Computed properties of Zn5HgTe6 (P1)

This crystal was modelled from HgSe (P3221) by replacing 83.3% of the Hg by Zn in an ordered pattern, then replacing Se by Te.

r2SCAN: meta-GGA DFT (VASP), gave the structure
HSE06: hybrid DFT (VASP), at the r2SCAN geometry
PBEsol: plane-wave DFT (VASP), relaxed for itself

Computing times, on virtual CPUs of a shared AMD EPYC server
Method | k-points | One run
r2SCAN (VASP) | 6×4×3 | not given
PBEsol (VASP) | 6×4×3 | not given
GLLB-SC (GPAW) | 6×4×3 | 3.1 min on 8 CPUs
r2SCANh (VASP) | 4×2×2 | not given
HSE06 (VASP) | 4×2×2 | not given
One run is the wall time to compute the 12-atom cell from scratch, at fixed geometry with those k-points, plus any analysis of its bands, orbitals and charges, which differs between methods.

Spin-orbit coupling is left out of the properties listed below, though the crystal holds Hg and Te. Optical values are for the mean permittivity over polarisations, from direct transitions, broadened by 0.1 eV or more, and lack excitons, local fields and phonons. They have a k-mesh of their own (8×6×4), which can leave them a few per cent off. For HSE06 they come from the transitions of r2SCAN, all moved by the difference between the direct gaps, which can jump by a few tenths of an eV where that gap changes its k-point or its bands. The onset of absorption is not the band gap. In tests on known crystals, it was typically 23% too low in PBEsol and 8% too low in r2SCAN, but 9% too high with the hybrid HSE06. In tests on transparent crystals, the index at 589 nm was typically 11% too high in PBEsol and 6% too high in r2SCAN, and 3 or 4% off with the hybrid HSE06.

Property | r2SCAN | HSE06 | PBEsol
Band gap (eV) | 0.53 | 0.86 | 0.08
Formation energy (eV/atom) | −0.350 | n/a | −0.234
Volume per atom (Å³) | 26.82 | n/a | 26.02
Onset of strong absorption (10 per μm), in eV | 1.88 | 2.17 | 1.65
Reflectance at 589 nm (%) | 41.5 | 38.2 | 48.3
Refractive index at 589 nm | 4.43 | 4.20 | 5.05

In r2SCAN the gap is indirect; the valence edge is mainly Te p; the conduction edge is mainly Zn s and Te s.

At 0 K, the machine-learned potential PET-OMAD-S finds no imaginary vibration in a supercell of 24 atoms.

The crystal is triclinic, P1 (No. 1), with a = 4.370 Å, b = 7.490 Å, c = 10.732 Å, α = 110.2°, β = 101.2°, γ = 91.1°. Its sites are Te (0.559, 0.096, 0.1743), (0.111, 0.578, 0.1739), (0.162, 0.656, 0.8174), (0.666, 0.166, 0.8336), (0.500, 0.500, 0.5002), (0.999, 0.999, 0.4992); Zn (0.820, 0.328, 0.6621), (0.333, 0.834, 0.6627), (0.920, 0.418, 0.3375), (0.420, 0.917, 0.3374), (0.248, 0.249, 0.9970); Hg (0.762, 0.759, 0.0046).